Relaxed structures: AuTlSb

One point defect at a time was put into AuTlSb: Tl-on-Sb antisite (site 2 of 2); Au vacancy (site 2 of 2); Tl vacancy (site 2 of 2). The perfect cell has 24 atoms. Its lattice was held, and the atoms relaxed.

AuTlSb (Pna21), relaxed in r2SCAN:
{"group": "Pna2_1", "cell": {"a": 6.651, "b": 14.633, "c": 6.61}, "sites": [["Au", "4a", 0.0392, 0.1086, 0.9998], ["Au", "4a", 0.0407, 0.3581, 0.4757], ["Sb", "4a", 0.1023, 0.9269, 0.1179], ["Sb", "4a", 0.156, 0.1806, 0.3647], ["Tl", "4a", 0.075, 0.7045, 0.3868], ["Tl", "4a", 0.125, 0.4675, 0.1117]]}

AuTlSb (Pna21), relaxed in PBEsol:
{"group": "Pna2_1", "cell": {"a": 6.592, "b": 14.382, "c": 6.545}, "sites": [["Au", "4a", 0.0366, 0.11, 0.9999], ["Au", "4a", 0.0391, 0.359, 0.4758], ["Sb", "4a", 0.1051, 0.9286, 0.1197], ["Sb", "4a", 0.1545, 0.1816, 0.3652], ["Tl", "4a", 0.0783, 0.7032, 0.3854], ["Tl", "4a", 0.1265, 0.4663, 0.1105]]}

A neutral Tl-on-Sb antisite (site 2 of 2) in AuTlSb (Pna21), 24-atom cell, relaxed in r2SCAN:
24
Lattice="0 0 6.6097 6.6511 0 0 0 14.6331 0" pbc="T T T"
Tl 4.147 0.56 0.701
Tl 0.782 6.76 0.689
Sb 4.003 8.371 0.784
Sb 0.727 13.58 0.831
Tl 1.046 2.717 2.371
Sb 4.356 4.671 2.38
Tl 0.541 10.291 2.554
Tl 3.856 11.627 2.555
Au 3.727 2.128 3.186
Au 0.203 5.366 3.223
Au 3.04 8.902 3.307
Au 6.422 12.953 3.325
Tl 2.586 14.212 4.049
Sb 5.989 0.936 4.066
Sb 2.637 6.239 4.068
Tl 5.753 7.886 4.103
Sb 2.292 9.968 5.736
Tl 2.706 3.006 5.805
Tl 6.063 4.197 5.801
Sb 5.641 12.007 5.771
Au 0.253 1.512 6.541
Au 6.384 9.411 6.503
Au 3.076 12.577 6.453
Au 3.584 5.72 6.582

A neutral Tl-on-Sb antisite (site 2 of 2) in AuTlSb (Pna21), 24-atom cell, relaxed in PBEsol:
24
Lattice="0 0 6.5453 6.5916 0 0 0 14.3825 0" pbc="T T T"
Tl 4.104 0.564 0.68
Tl 0.779 6.62 0.67
Sb 3.979 8.206 0.792
Sb 0.73 13.369 0.834
Tl 1.043 2.707 2.35
Sb 4.312 4.57 2.356
Tl 0.558 10.094 2.526
Tl 3.844 11.445 2.522
Au 3.678 2.053 3.154
Au 0.192 5.291 3.189
Au 3.034 8.772 3.283
Au 6.384 12.713 3.298
Sb 5.949 0.912 4.025
Sb 2.604 6.156 4.035
Tl 2.542 13.941 4.002
Tl 5.699 7.765 4.058
Tl 2.66 2.945 5.731
Tl 5.983 4.146 5.731
Sb 2.277 9.814 5.686
Sb 5.593 11.786 5.72
Au 6.336 9.232 6.448
Au 3.053 12.371 6.395
Au 0.228 1.512 6.491
Au 3.537 5.607 6.519

A neutral Au vacancy (site 2 of 2) in AuTlSb (Pna21), 24-atom cell, relaxed in r2SCAN:
23
Lattice="0 0 6.6097 6.6511 0 0 0 14.6331 0" pbc="T T T"
Au 3.638 5.758 0.058
Tl 4.184 0.518 0.661
Sb 0.642 13.578 0.725
Sb 4.009 8.387 0.875
Tl 0.797 6.544 1.201
Sb 1.036 2.755 2.292
Sb 4.422 4.794 2.489
Tl 3.788 11.634 2.525
Tl 0.469 10.253 2.617
Au 3.596 2.14 3.063
Au 6.359 13.045 3.264
Au 3.057 8.9 3.397
Sb 6.01 1.117 3.972
Tl 2.476 14.234 4.003
Sb 2.584 6.237 4.18
Tl 5.755 7.566 4.206
Tl 6.259 4.385 5.366
Sb 5.586 11.973 5.676
Tl 2.898 3.077 5.812
Sb 2.263 9.919 5.802
Au 3.02 12.568 6.415
Au 0.338 1.627 6.504
Au 6.368 9.337 6.528

A neutral Au vacancy (site 2 of 2) in AuTlSb (Pna21), 24-atom cell, relaxed in PBEsol:
23
Lattice="0 0 6.5453 6.5916 0 0 0 14.3825 0" pbc="T T T"
Au 3.616 5.628 0.02
Tl 4.15 0.512 0.672
Sb 0.651 13.381 0.746
Sb 3.992 8.207 0.864
Tl 0.796 6.465 1.137
Sb 1.004 2.799 2.302
Sb 4.431 4.699 2.449
Tl 3.773 11.439 2.501
Tl 0.475 10.058 2.584
Au 3.546 2.109 3.035
Au 6.313 12.816 3.249
Au 3.039 8.737 3.352
Sb 5.94 1.1 3.958
Tl 2.447 13.985 3.97
Sb 2.51 6.109 4.111
Tl 5.704 7.414 4.129
Tl 6.185 4.33 5.356
Sb 5.548 11.748 5.64
Sb 2.255 9.758 5.733
Tl 2.838 2.987 5.751
Au 6.327 9.152 6.444
Au 2.998 12.36 6.357
Au 0.302 1.632 6.476

A neutral Tl vacancy (site 2 of 2) in AuTlSb (Pna21), 24-atom cell, relaxed in r2SCAN:
23
Lattice="0 0 6.6097 6.6511 0 0 0 14.6331 0" pbc="T T T"
Au 0.292 1.647 0.002
Tl 4.145 0.438 0.725
Sb 3.96 8.325 0.774
Sb 0.616 13.586 0.768
Sb 1.071 2.663 2.407
Sb 4.369 4.684 2.412
Tl 0.52 10.303 2.443
Tl 3.834 11.583 2.52
Au 3.626 2.07 3.138
Au 0.276 5.217 3.168
Au 3.083 8.888 3.318
Au 6.333 13.066 3.304
Tl 5.895 7.776 4.045
Tl 2.498 14.129 4.012
Sb 6.003 1.12 4.104
Sb 2.63 6.25 4.09
Sb 2.209 9.881 5.727
Sb 5.556 12.002 5.71
Tl 2.883 2.99 5.846
Tl 6.341 4.574 6.061
Au 6.277 9.363 6.435
Au 2.972 12.516 6.438
Au 3.58 5.706 6.599

A neutral Tl vacancy (site 2 of 2) in AuTlSb (Pna21), 24-atom cell, relaxed in PBEsol:
23
Lattice="0 0 6.5453 6.5916 0 0 0 14.3825 0" pbc="T T T"
Tl 4.12 0.439 0.702
Sb 3.935 8.161 0.784
Sb 0.629 13.379 0.767
Sb 1.056 2.639 2.382
Sb 4.323 4.586 2.386
Tl 0.54 10.112 2.429
Tl 3.829 11.399 2.474
Au 3.585 2.015 3.096
Au 0.258 5.142 3.148
Au 3.069 8.756 3.295
Au 6.299 12.824 3.268
Tl 5.811 7.66 4.01
Tl 2.473 13.867 3.956
Sb 5.935 1.074 4.068
Sb 2.59 6.162 4.064
Sb 2.188 9.729 5.681
Sb 5.516 11.78 5.655
Tl 2.835 2.915 5.774
Tl 6.279 4.515 6.004
Au 6.229 9.191 6.388
Au 2.953 12.312 6.368
Au 0.267 1.639 6.544
Au 3.544 5.585 6.53
